Relaxed structures: Li2PtO3

In Li2PtO3, one Li atom in 12 (site 1 of 3) was replaced by Mg, Cd or Pb. All runs used one cell of 36 atoms, in which the atoms and the lattice relaxed.

Li2PtO3 (C2/m), relaxed in HSE06:
{"group": "C2/m", "cell": {"a": 5.174, "b": 8.951, "c": 5.077, "beta": 109.91}, "sites": [["Li", "2a", 0, 0, 0], ["Li", "2d", 0, 0.5, 0.5], ["Li", "4g", 0, 0.337, 0], ["O", "4i", 0.229, 0, 0.7328], ["O", "8j", 0.249, 0.1743, 0.2698], ["Pt", "4h", 0, 0.1667, 0.5]]}

Mg substituting for Li (site 1 of 3) in Li2PtO3 (C2/m), 1 in 12, relaxed in r2SCAN:
{"group": "C2/m", "cell": {"a": 9.702, "b": 9.053, "c": 8.458, "beta": 114.35}, "sites": [["Li", "2c", 0, 0, 0.5], ["Li", "4g", 0, 0.3409, 0], ["Li", "4i", 0.162, 0.5, 0.8325], ["Li", "4i", 0.1646, 0.5, 0.3305], ["Li", "8j", 0.1695, 0.1669, 0.344], ["Mg", "2a", 0, 0, 0], ["O", "4i", 0.0099, 0, 0.7593], ["O", "4i", 0.1561, 0.5, 0.5754], ["O", "4i", 0.1781, 0.5, 0.0927], ["O", "8j", 0.0054, 0.329, 0.7427], ["O", "8j", 0.1619, 0.1754, 0.5888], ["O", "8j", 0.1656, 0.1682, 0.0724], ["Pt", "4h", 0, 0.3346, 0.5], ["Pt", "8j", 0.1678, 0.1695, 0.8318]]}

Mg substituting for Li (site 1 of 3) in Li2PtO3 (C2/m), 1 in 12, relaxed in PBEsol:
{"group": "C2/m", "cell": {"a": 9.664, "b": 9.06, "c": 8.452, "beta": 114.19}, "sites": [["Li", "2c", 0, 0, 0.5], ["Li", "4g", 0, 0.3402, 0], ["Li", "4i", 0.1621, 0.5, 0.8324], ["Li", "4i", 0.1651, 0.5, 0.3308], ["Li", "8j", 0.1694, 0.1679, 0.3442], ["Mg", "2a", 0, 0, 0], ["O", "4i", 0.0103, 0, 0.7591], ["O", "4i", 0.1556, 0.5, 0.5751], ["O", "4i", 0.1787, 0.5, 0.0931], ["O", "8j", 0.0058, 0.3288, 0.7426], ["O", "8j", 0.1616, 0.1753, 0.5889], ["O", "8j", 0.1662, 0.1687, 0.0722], ["Pt", "4h", 0, 0.3345, 0.5], ["Pt", "8j", 0.1678, 0.1694, 0.8317]]}

Cd substituting for Li (site 1 of 3) in Li2PtO3 (C2/m), 1 in 12, relaxed in r2SCAN:
{"group": "C2/m", "cell": {"a": 9.876, "b": 9.153, "c": 8.578, "beta": 115.16}, "sites": [["Cd", "2a", 0, 0, 0], ["Li", "2c", 0, 0, 0.5], ["Li", "4g", 0, 0.3419, 0], ["Li", "4i", 0.1602, 0.5, 0.8326], ["Li", "4i", 0.1621, 0.5, 0.3297], ["Li", "8j", 0.1692, 0.1669, 0.3528], ["O", "4i", 0.0111, 0, 0.7373], ["O", "4i", 0.155, 0.5, 0.5745], ["O", "4i", 0.1795, 0.5, 0.0973], ["O", "8j", 0.0074, 0.3283, 0.7411], ["O", "8j", 0.1621, 0.1791, 0.5881], ["O", "8j", 0.1725, 0.1749, 0.0687], ["Pt", "4h", 0, 0.3357, 0.5], ["Pt", "8j", 0.1676, 0.1686, 0.8275]]}

Cd substituting for Li (site 1 of 3) in Li2PtO3 (C2/m), 1 in 12, relaxed in PBEsol:
{"group": "C2/m", "cell": {"a": 9.841, "b": 9.155, "c": 8.575, "beta": 115.09}, "sites": [["Cd", "2a", 0, 0, 0], ["Li", "2c", 0, 0, 0.5], ["Li", "4g", 0, 0.3408, 0], ["Li", "4i", 0.1609, 0.5, 0.8328], ["Li", "4i", 0.1623, 0.5, 0.3301], ["Li", "8j", 0.1689, 0.1678, 0.352], ["O", "4i", 0.0121, 0, 0.7376], ["O", "4i", 0.1546, 0.5, 0.5742], ["O", "4i", 0.18, 0.5, 0.0977], ["O", "8j", 0.0079, 0.3281, 0.7409], ["O", "8j", 0.1618, 0.1791, 0.5882], ["O", "8j", 0.1728, 0.175, 0.068], ["Pt", "4h", 0, 0.3357, 0.5], ["Pt", "8j", 0.1677, 0.1685, 0.8274]]}

Cd substituting for Li (site 1 of 3) in Li2PtO3 (C2/m), 1 in 12, relaxed in HSE06:
{"group": "C2/m", "cell": {"a": 9.898, "b": 9.119, "c": 8.583, "beta": 115.56}, "sites": [["Cd", "2a", 0, 0, 0], ["Li", "2c", 0, 0, 0.5], ["Li", "4g", 0, 0.3408, 0], ["Li", "4i", 0.1589, 0.5, 0.3268], ["Li", "4i", 0.161, 0.5, 0.8337], ["Li", "8j", 0.1693, 0.1668, 0.3565], ["O", "4i", 0.014, 0, 0.7377], ["O", "4i", 0.1533, 0.5, 0.5733], ["O", "4i", 0.1811, 0.5, 0.0989], ["O", "8j", 0.009, 0.328, 0.7397], ["O", "8j", 0.1617, 0.1812, 0.5891], ["O", "8j", 0.1728, 0.1751, 0.0658], ["Pt", "4h", 0, 0.3362, 0.5], ["Pt", "8j", 0.168, 0.169, 0.8271]]}

Pb substituting for Li (site 1 of 3) in Li2PtO3 (C2/m), 1 in 12, relaxed in r2SCAN:
{"group": "C2/m", "cell": {"a": 9.965, "b": 9.174, "c": 8.761, "beta": 115.42}, "sites": [["Li", "2c", 0, 0, 0.5], ["Li", "4g", 0, 0.3441, 0], ["Li", "4i", 0.1557, 0.5, 0.8276], ["Li", "4i", 0.1652, 0.5, 0.3322], ["Li", "8j", 0.1701, 0.1659, 0.3616], ["O", "4i", 0.003, 0, 0.7208], ["O", "4i", 0.154, 0.5, 0.5733], ["O", "4i", 0.1828, 0.5, 0.1011], ["O", "8j", 0.0083, 0.3274, 0.7373], ["O", "8j", 0.1622, 0.1806, 0.5875], ["O", "8j", 0.1774, 0.1828, 0.0684], ["Pb", "2a", 0, 0, 0], ["Pt", "4h", 0, 0.3358, 0.5], ["Pt", "8j", 0.1643, 0.1662, 0.8232]]}

Pb substituting for Li (site 1 of 3) in Li2PtO3 (C2/m), 1 in 12, relaxed in PBEsol:
{"group": "C2/m", "cell": {"a": 9.917, "b": 9.176, "c": 8.738, "beta": 115.16}, "sites": [["Li", "2c", 0, 0, 0.5], ["Li", "4g", 0, 0.3429, 0], ["Li", "4i", 0.1562, 0.5, 0.8276], ["Li", "4i", 0.1659, 0.5, 0.3329], ["Li", "8j", 0.1698, 0.1671, 0.36], ["O", "4i", 0.0035, 0, 0.7211], ["O", "4i", 0.1534, 0.5, 0.5731], ["O", "4i", 0.1838, 0.5, 0.1015], ["O", "8j", 0.0085, 0.3272, 0.7374], ["O", "8j", 0.1617, 0.1805, 0.5876], ["O", "8j", 0.1778, 0.1831, 0.0686], ["Pb", "2a", 0, 0, 0], ["Pt", "4h", 0, 0.3358, 0.5], ["Pt", "8j", 0.1639, 0.166, 0.8233]]}
